Relaxed structures: WAl

In WAl, every Al atom was replaced by Si, Ni, Ag or Pt. Each began in the structure of WAl, and the atoms and the lattice relaxed within its symmetry.

WAl (Cmmm), unstable to distortion according to a learned potential, relaxed in PBEsol (Quantum ESPRESSO):
{"group": "Cmmm", "cell": {"a": 3.237, "b": 4.349, "c": 4.284}, "sites": [["Al", "2a", 0, 0, 0], ["W", "2c", 0, 0.5, 0.5]]}

WAl (Cmmm), unstable to distortion according to a learned potential, relaxed in LDA (GPAW):
{"group": "Cmmm", "cell": {"a": 3.22, "b": 4.314, "c": 4.249}, "sites": [["Al", "2a", 0, 0, 0], ["W", "2c", 0, 0.5, 0.5]]}

WAl (Cmmm), unstable to distortion according to a learned potential, relaxed in r2SCAN+rVV10 (VASP):
{"group": "Cmmm", "cell": {"a": 3.245, "b": 4.353, "c": 4.288}, "sites": [["Al", "2a", 0, 0, 0], ["W", "2c", 0, 0.5, 0.5]]}

WSi (Cmmm), unstable to distortion according to a learned potential, relaxed in PBEsol (Quantum ESPRESSO):
{"group": "Cmmm", "cell": {"a": 3.224, "b": 4.494, "c": 3.926}, "sites": [["Si", "2a", 0, 0, 0], ["W", "2c", 0, 0.5, 0.5]]}

WNi (P4/mmm), relaxed in r2SCAN+rVV10 (VASP):
{"group": "P4/mmm", "cell": {"a": 2.649, "c": 3.719}, "sites": [["Ni", "1a", 0, 0, 0], ["W", "1d", 0.5, 0.5, 0.5]]}

WAg (Cmmm), unstable to distortion according to a learned potential, relaxed in PBEsol (Quantum ESPRESSO):
{"group": "Cmmm", "cell": {"a": 3.201, "b": 4.23, "c": 4.73}, "sites": [["Ag", "2a", 0, 0, 0], ["W", "2c", 0, 0.5, 0.5]]}

WAg (Cmmm), unstable to distortion according to a learned potential, relaxed in LDA (SIESTA):
{"group": "Cmmm", "cell": {"a": 3.266, "b": 4.128, "c": 4.63}, "sites": [["Ag", "2a", 0, 0, 0], ["W", "2c", 0, 0.5, 0.5]]}

WPt (P4/mmm), relaxed in PBEsol (Quantum ESPRESSO):
{"group": "P4/mmm", "cell": {"a": 2.709, "c": 4.111}, "sites": [["Pt", "1a", 0, 0, 0], ["W", "1d", 0.5, 0.5, 0.5]]}

WPt (P4/mmm), relaxed in LDA (SIESTA):
{"group": "P4/mmm", "cell": {"a": 2.693, "c": 4.085}, "sites": [["Pt", "1a", 0, 0, 0], ["W", "1d", 0.5, 0.5, 0.5]]}

WPt (Cmmm), held on the lattice of WAl, relaxed in PBEsol (Quantum ESPRESSO):
{"group": "Cmmm", "cell": {"a": 3.237, "b": 4.349, "c": 4.284}, "sites": [["Pt", "2a", 0, 0, 0], ["W", "2c", 0, 0.5, 0.5]]}

WPt (Cmmm), held on the lattice of WAl, relaxed in LDA (SIESTA):
{"group": "Cmmm", "cell": {"a": 3.231, "b": 4.307, "c": 4.249}, "sites": [["Pt", "2a", 0, 0, 0], ["W", "2c", 0, 0.5, 0.5]]}
